Relaxed structures: Be3Zn3SeTe5

In Be3Zn3SeTe5, every Be atom was replaced by Mg or Hg. Each began in the structure of Be3Zn3SeTe5, and the atoms and the lattice relaxed within its symmetry.

Mg3Zn3SeTe5 (P3m1), relaxed in r2SCAN:
{"group": "P3m1", "cell": {"a": 4.377, "c": 21.731}, "sites": [["Mg", "1a", 0, 0, 0.1735], ["Mg", "1a", 0, 0, 0.4934], ["Mg", "1c", "2/3", "1/3", 0.6711], ["Se", "1a", 0, 0, 0.2922], ["Te", "1a", 0, 0, 0.6217], ["Te", "1a", 0, 0, 0.9627], ["Te", "1c", "2/3", "1/3", 0.1243], ["Te", "1c", "2/3", "1/3", 0.4448], ["Te", "1c", "2/3", "1/3", 0.8], ["Zn", "1a", 0, 0, 0.8407], ["Zn", "1c", "2/3", "1/3", 0.0025], ["Zn", "1c", "2/3", "1/3", 0.3231]]}

Mg3Zn3SeTe5 (P3m1), relaxed in PBEsol:
{"group": "P3m1", "cell": {"a": 4.343, "c": 21.656}, "sites": [["Mg", "1a", 0, 0, 0.1735], ["Mg", "1a", 0, 0, 0.4935], ["Mg", "1c", "2/3", "1/3", 0.6721], ["Se", "1a", 0, 0, 0.2925], ["Te", "1a", 0, 0, 0.6217], ["Te", "1a", 0, 0, 0.9627], ["Te", "1c", "2/3", "1/3", 0.1233], ["Te", "1c", "2/3", "1/3", 0.4438], ["Te", "1c", "2/3", "1/3", 0.801], ["Zn", "1a", 0, 0, 0.8412], ["Zn", "1c", "2/3", "1/3", 0.0021], ["Zn", "1c", "2/3", "1/3", 0.3226]]}

Hg3Zn3SeTe5 (P3m1), relaxed in r2SCAN:
{"group": "P3m1", "cell": {"a": 4.418, "c": 21.987}, "sites": [["Hg", "1a", 0, 0, 0.1728], ["Hg", "1a", 0, 0, 0.4949], ["Hg", "1c", "2/3", "1/3", 0.6748], ["Se", "1a", 0, 0, 0.2938], ["Te", "1a", 0, 0, 0.6223], ["Te", "1a", 0, 0, 0.9619], ["Te", "1c", "2/3", "1/3", 0.1206], ["Te", "1c", "2/3", "1/3", 0.4427], ["Te", "1c", "2/3", "1/3", 0.8026], ["Zn", "1a", 0, 0, 0.841], ["Zn", "1c", "2/3", "1/3", 0.0004], ["Zn", "1c", "2/3", "1/3", 0.3222]]}

Hg3Zn3SeTe5 (P3m1), relaxed in PBEsol:
{"group": "P3m1", "cell": {"a": 4.382, "c": 21.794}, "sites": [["Hg", "1a", 0, 0, 0.1729], ["Hg", "1a", 0, 0, 0.4949], ["Hg", "1c", "2/3", "1/3", 0.6748], ["Se", "1a", 0, 0, 0.294], ["Te", "1a", 0, 0, 0.6224], ["Te", "1a", 0, 0, 0.962], ["Te", "1c", "2/3", "1/3", 0.1208], ["Te", "1c", "2/3", "1/3", 0.4428], ["Te", "1c", "2/3", "1/3", 0.8027], ["Zn", "1a", 0, 0, 0.8409], ["Zn", "1c", "2/3", "1/3", 0.0003], ["Zn", "1c", "2/3", "1/3", 0.3215]]}
